Monoclinic PtInF6 from first principles

The starting structure is a calculated one from the Alexandria database (agm002269837).

Method
r2SCAN+D3(BJ): meta-GGA DFT (our DFT code), gave the structure
HSE06+D3(BJ): hybrid DFT (our DFT code), at the r2SCAN+D3(BJ) geometry
rVV10: plane-wave DFT (our DFT code), relaxed for itself

Computing times, on virtual CPUs of a shared AMD EPYC server
Method | k-points | One run
r2SCAN+D3(BJ) (our DFT code) | 8×8×7 | 70 s on 1 CPU
r2SCAN+D3(BJ) (GPAW) | 8×8×7 | not given
rVV10 (our DFT code) | 8×8×7 | 51 s on 1 CPU
r2SCAN+rVV10 (our DFT code) | 8×8×7 | 37 s on 1 CPU
MVS (VASP) | 8×8×7 | not given
HSE06+D3(BJ) (our DFT code) | 8×8×7 | 64 s on 6 CPUs
One run is the wall time to compute the 8-atom cell from scratch, at fixed geometry with those k-points, plus any analysis of its bands, orbitals and charges, which differs between methods.

HSE06+D3(BJ) tends to make a metal's bands too wide and its moments too large, so a GGA is often nearer to measurement. The density of states is a broadened average over interpolated bands, and can be 20% or more from the value at the Fermi level itself. The k-mesh alone can make changes of about 3% in the density of states, so its trend here is hardly resolved. A review of the runs doubts the density of states, as the average over energy may be far from the value at the Fermi level itself, and can even change the other way.

Structure
data_PtInF6
_symmetry_space_group_name_H-M 'C2/m'
_symmetry_Int_Tables_number 12
_cell_length_a 5.318
_cell_length_b 8.252
_cell_length_c 5.298
_cell_angle_alpha 90
_cell_angle_beta 104.63
_cell_angle_gamma 90
loop_
_atom_site_label
_atom_site_fract_x
_atom_site_fract_y
_atom_site_fract_z
F1 0.7291 0 0.2497
F2 0.2243 0.1559 0.2425
In1 0 0.5 0.5
Pt1 0 0 0

Stability
At 0 K, rVV10 finds almost no stiffness against one strain.

Properties
Method | Formation energy (eV/atom) | Volume per atom (Å³) | Density of states at E_F (states/eV per atom) | Highest phonon at Γ (cm⁻¹)
r2SCAN+D3(BJ) | −1.919 | 14.06 | 0.63 | n/a
HSE06+D3(BJ) | n/a | n/a | 0.53 | n/a
rVV10 | −1.807 | 14.52 | 0.59 | 496

It has no band gap in r2SCAN+D3(BJ), and the states at the Fermi level are mainly Pt d and F p. It has none in HSE06+D3(BJ) either.